Relaxed structures: Ti3MoSi4

In Ti3MoSi4, every Mo atom was replaced by V or W. Each began in the structure of Ti3MoSi4, and the atoms and the lattice relaxed within its symmetry.

Ti3MoSi4 (Pm), relaxed in r2SCAN (VASP):
{"group": "Pm", "cell": {"a": 4.958, "b": 3.651, "c": 6.417, "beta": 90.61}, "sites": [["Mo", "1b", 0.1263, 0.5, 0.8239], ["Si", "1a", 0.1435, 0, 0.5445], ["Si", "1a", 0.3581, 0, 0.0432], ["Si", "1b", 0.6452, 0.5, 0.9541], ["Si", "1b", 0.8567, 0.5, 0.4571], ["Ti", "1a", 0.6294, 0, 0.6744], ["Ti", "1a", 0.8682, 0, 0.1778], ["Ti", "1b", 0.3725, 0.5, 0.325]]}

Ti3VSi4 (Pm), relaxed in r2SCAN (VASP):
{"group": "Pm", "cell": {"a": 4.94, "b": 3.623, "c": 6.394, "beta": 90.7}, "sites": [["Si", "1a", 0.1458, 0, 0.5514], ["Si", "1a", 0.3518, 0, 0.0367], ["Si", "1b", 0.645, 0.5, 0.9533], ["Si", "1b", 0.8584, 0.5, 0.4591], ["Ti", "1a", 0.6314, 0, 0.676], ["Ti", "1a", 0.8696, 0, 0.1755], ["Ti", "1b", 0.3712, 0.5, 0.3243], ["V", "1b", 0.1267, 0.5, 0.8237]]}

Ti3WSi4 (Pm), relaxed in r2SCAN (VASP):
{"group": "Pm", "cell": {"a": 4.942, "b": 3.664, "c": 6.392, "beta": 90.64}, "sites": [["Si", "1a", 0.1433, 0, 0.5438], ["Si", "1a", 0.3594, 0, 0.0441], ["Si", "1b", 0.6444, 0.5, 0.9547], ["Si", "1b", 0.8557, 0.5, 0.4565], ["Ti", "1a", 0.6301, 0, 0.6756], ["Ti", "1a", 0.8699, 0, 0.176], ["Ti", "1b", 0.3709, 0.5, 0.3249], ["W", "1b", 0.1262, 0.5, 0.8244]]}
